Computed properties of TiNbVN3 (C2/m)

This crystal was modelled from TiNbVN3 (Imm2; itself made from NbN by substitution) by rearranging the Ti and V atoms into a pattern of space group C2/m.

How was it computed?
We optimised the atoms and lattice with plane-wave PBE in GPAW, keeping the symmetry. For comparison we relaxed it with the machine-learned potential MACE-MPA-0.

Computing times, on virtual CPUs of a shared server
Method | k-points | One run
PBE (GPAW) | 7×6×7 | 8.1 min on 8 CPUs
revTPSS (VASP) | 7×6×7 | not given
MACE-MPA-0 | n/a | under 1 s on 1 CPU
One run is the wall time to compute the 12-atom cell from scratch, at fixed geometry with those k-points, plus any analysis of its bands, orbitals and charges, which differs between methods.

A machine-learned potential finds that this structure, once disturbed, distorts and gains at least 13 meV per atom. The density of states is a broadened average over interpolated bands, and can be 20% or more from the value at the Fermi level itself.

What does the calculation predict?
Method | Formation energy (eV/atom) | Volume per atom (Å³) | Bulk modulus (GPa) | Density of states within 0.4 eV of E_F (states/eV per atom)
PBE | −1.215 | 9.75 | n/a | 0.54
MACE-MPA-0 | −1.230 | 9.69 | 256 | n/a

It has no band gap in PBE, and the states at the Fermi level are mainly V d and Ti d.

What is known of its stability?
At 0 K, MACE-MPA-0 finds a vibration that is very soft or unstable.

Where are the atoms?
The crystal is monoclinic, C2/m (No. 12), with a = 5.254 Å, b = 9.056 Å, c = 5.210 Å, β = 109.3°. Its sites are N 8j (0.254, 0.175, 0.257), 4i (0.739, 0, 0.238); Ti 4g (0, 0.328, 0); V 4h (0, 0.149, 1/2); Nb 2a (0, 0, 0), 2d (0, 1/2, 1/2).